Relaxed structures: Co4HfZrSi4

A uniaxial stress strained Co4HfZrSi4 along [001]. Positive strain is tensile. Indices refer to the conventional cell of the ordered crystal (C2/m). On the tetragonal axes of the simpler crystal in which Zr and Hf aren't told apart, [001] is of the type <100>. The atoms and the rest of the lattice relaxed, so that the only stress is the imposed one.

Co4HfZrSi4 (C2/m), -0.75% uniaxial strain along [001], relaxed in PBE (GPAW):
{"group": "C2/m", "cell": {"a": 10.372, "b": 3.749, "c": 7.425, "beta": 110.98}, "sites": [["Co", "4i", 0.2486, 0, 0.374], ["Co", "4i", 0.2498, 0, 0.8753], ["Hf", "2a", 0, 0, 0], ["Si", "4i", 0.1209, 0.5, 0.8103], ["Si", "4i", 0.1211, 0.5, 0.3107], ["Zr", "2c", 0, 0, 0.5]]}

Co4HfZrSi4 (C2/m), +0.75% uniaxial strain along [001], relaxed in PBE (GPAW):
{"group": "C2/m", "cell": {"a": 10.356, "b": 3.732, "c": 7.537, "beta": 111.35}, "sites": [["Co", "4i", 0.2485, 0.5, 0.124], ["Co", "4i", 0.25, 0.5, 0.6253], ["Hf", "2a", 0, 0, 0], ["Si", "4i", 0.1214, 0.5, 0.311], ["Si", "4i", 0.1214, 0.5, 0.8104], ["Zr", "2c", 0, 0, 0.5]]}

Co4HfZrSi4 (C2/m), +1.5% uniaxial strain along [001], relaxed in PBE (GPAW):
{"group": "C2/m", "cell": {"a": 10.348, "b": 3.724, "c": 7.593, "beta": 111.53}, "sites": [["Co", "4i", 0.2477, 0.5, 0.1236], ["Co", "4i", 0.2493, 0.5, 0.6249], ["Hf", "2a", 0, 0, 0], ["Si", "4i", 0.1215, 0.5, 0.3111], ["Si", "4i", 0.1216, 0.5, 0.8105], ["Zr", "2c", 0, 0, 0.5]]}

Co4HfZrSi4 (C2/m), +1.5% uniaxial strain along [001], other dimensions held, relaxed in PBE (GPAW):
{"group": "C2/m", "cell": {"a": 10.384, "b": 3.74, "c": 7.593, "beta": 111.45}, "sites": [["Co", "4i", 0.2481, 0.5, 0.1237], ["Co", "4i", 0.2496, 0.5, 0.6251], ["Hf", "2a", 0, 0, 0], ["Si", "4i", 0.1216, 0.5, 0.3111], ["Si", "4i", 0.1217, 0.5, 0.8105], ["Zr", "2c", 0, 0, 0.5]]}
